Relaxed structures: Y3Ru2Ni

In Y3Ru2Ni, a fraction x of the Y atoms was replaced by Lu. Every composition used one cell of 12 atoms with 6 of these sites, and the atoms and the lattice relaxed.

Y3Ru2Ni (P4/mmm), relaxed in PBEsol:
{"group": "P4/mmm", "cell": {"a": 3.367, "c": 9.941}, "sites": [["Ni", "1d", 0.5, 0.5, 0.5], ["Ru", "2h", 0.5, 0.5, 0.1726], ["Y", "1a", 0, 0, 0], ["Y", "2g", 0, 0, 0.3332]]}

Y3Ru2Ni (P4/mmm), relaxed in HSE06:
{"group": "P4/mmm", "cell": {"a": 3.404, "c": 10.017}, "sites": [["Ni", "1d", 0.5, 0.5, 0.5], ["Ru", "2h", 0.5, 0.5, 0.173], ["Y", "1a", 0, 0, 0], ["Y", "2g", 0, 0, 0.3311]]}

Y3Ru2Ni (P4/mmm), relaxed in HISS:
{"group": "P4/mmm", "cell": {"a": 3.405, "c": 10.01}, "sites": [["Ni", "1d", 0.5, 0.5, 0.5], ["Ru", "2h", 0.5, 0.5, 0.173], ["Y", "1a", 0, 0, 0], ["Y", "2g", 0, 0, 0.3309]]}

Y5LuRu4Ni2 (I4/mmm), relaxed in PBEsol:
{"group": "I4/mmm", "cell": {"a": 4.747, "c": 19.785}, "sites": [["Lu", "2a", 0, 0, 0], ["Ni", "4d", 0, 0.5, 0.25], ["Ru", "8g", 0, 0.5, 0.085], ["Y", "2b", 0, 0, 0.5], ["Y", "4e", 0, 0, 0.1656], ["Y", "4e", 0, 0, 0.3335]]}

Y5LuRu4Ni2 (I4/mmm), relaxed in HSE06:
{"group": "I4/mmm", "cell": {"a": 4.801, "c": 19.951}, "sites": [["Lu", "2a", 0, 0, 0], ["Ni", "4d", 0, 0.5, 0.25], ["Ru", "8g", 0, 0.5, 0.0855], ["Y", "2b", 0, 0, 0.5], ["Y", "4e", 0, 0, 0.1648], ["Y", "4e", 0, 0, 0.3346]]}

Y5LuRu4Ni2 (I4/mmm), relaxed in HISS:
{"group": "I4/mmm", "cell": {"a": 4.801, "c": 19.933}, "sites": [["Lu", "2a", 0, 0, 0], ["Ni", "4d", 0, 0.5, 0.25], ["Ru", "8g", 0, 0.5, 0.0854], ["Y", "2b", 0, 0, 0.5], ["Y", "4e", 0, 0, 0.1647], ["Y", "4e", 0, 0, 0.3347]]}

Y3Lu3Ru4Ni2 (I4/mmm), relaxed in PBEsol:
{"group": "I4/mmm", "cell": {"a": 4.713, "c": 19.619}, "sites": [["Lu", "2b", 0, 0, 0.5], ["Lu", "4e", 0, 0, 0.166], ["Ni", "4d", 0, 0.5, 0.25], ["Ru", "8g", 0, 0.5, 0.0864], ["Y", "2a", 0, 0, 0], ["Y", "4e", 0, 0, 0.3327]]}

Y3Lu3Ru4Ni2 (I4/mmm), relaxed in HSE06:
{"group": "I4/mmm", "cell": {"a": 4.773, "c": 19.81}, "sites": [["Lu", "2b", 0, 0, 0.5], ["Lu", "4e", 0, 0, 0.1648], ["Ni", "4d", 0, 0.5, 0.25], ["Ru", "8g", 0, 0.5, 0.0866], ["Y", "2a", 0, 0, 0], ["Y", "4e", 0, 0, 0.3337]]}

Y3Lu3Ru4Ni2 (I4/mmm), relaxed in HISS:
{"group": "I4/mmm", "cell": {"a": 4.77, "c": 19.781}, "sites": [["Lu", "2b", 0, 0, 0.5], ["Lu", "4e", 0, 0, 0.1646], ["Ni", "4d", 0, 0.5, 0.25], ["Ru", "8g", 0, 0.5, 0.0867], ["Y", "2a", 0, 0, 0], ["Y", "4e", 0, 0, 0.3336]]}

YLu5Ru4Ni2 (I4/mmm), relaxed in PBEsol:
{"group": "I4/mmm", "cell": {"a": 4.678, "c": 19.453}, "sites": [["Lu", "2a", 0, 0, 0], ["Lu", "4e", 0, 0, 0.1669], ["Lu", "4e", 0, 0, 0.3322], ["Ni", "4d", 0, 0.5, 0.25], ["Ru", "8g", 0, 0.5, 0.0878], ["Y", "2b", 0, 0, 0.5]]}

YLu5Ru4Ni2 (I4/mmm), relaxed in HSE06:
{"group": "I4/mmm", "cell": {"a": 4.744, "c": 19.667}, "sites": [["Lu", "2a", 0, 0, 0], ["Lu", "4e", 0, 0, 0.1658], ["Lu", "4e", 0, 0, 0.3336], ["Ni", "4d", 0, 0.5, 0.25], ["Ru", "8g", 0, 0.5, 0.0878], ["Y", "2b", 0, 0, 0.5]]}

YLu5Ru4Ni2 (I4/mmm), relaxed in HISS:
{"group": "I4/mmm", "cell": {"a": 4.739, "c": 19.622}, "sites": [["Lu", "2a", 0, 0, 0], ["Lu", "4e", 0, 0, 0.1658], ["Lu", "4e", 0, 0, 0.3336], ["Ni", "4d", 0, 0.5, 0.25], ["Ru", "8g", 0, 0.5, 0.0879], ["Y", "2b", 0, 0, 0.5]]}

Lu3Ru2Ni (P4/mmm), relaxed in r2SCAN:
{"group": "P4/mmm", "cell": {"a": 3.325, "c": 9.756}, "sites": [["Lu", "1a", 0, 0, 0], ["Lu", "2g", 0, 0, 0.333], ["Ni", "1d", 0.5, 0.5, 0.5], ["Ru", "2h", 0.5, 0.5, 0.1733]]}

Lu3Ru2Ni (P4/mmm), relaxed in PBEsol:
{"group": "P4/mmm", "cell": {"a": 3.298, "c": 9.677}, "sites": [["Lu", "1a", 0, 0, 0], ["Lu", "2g", 0, 0, 0.3334], ["Ni", "1d", 0.5, 0.5, 0.5], ["Ru", "2h", 0.5, 0.5, 0.1732]]}

Lu3Ru2Ni (P4/mmm), relaxed in HSE06:
{"group": "P4/mmm", "cell": {"a": 3.345, "c": 9.793}, "sites": [["Lu", "1a", 0, 0, 0], ["Lu", "2g", 0, 0, 0.3313], ["Ni", "1d", 0.5, 0.5, 0.5], ["Ru", "2h", 0.5, 0.5, 0.1736]]}

Lu3Ru2Ni (P4/mmm), relaxed in HISS:
{"group": "P4/mmm", "cell": {"a": 3.34, "c": 9.771}, "sites": [["Lu", "1a", 0, 0, 0], ["Lu", "2g", 0, 0, 0.3312], ["Ni", "1d", 0.5, 0.5, 0.5], ["Ru", "2h", 0.5, 0.5, 0.1736]]}
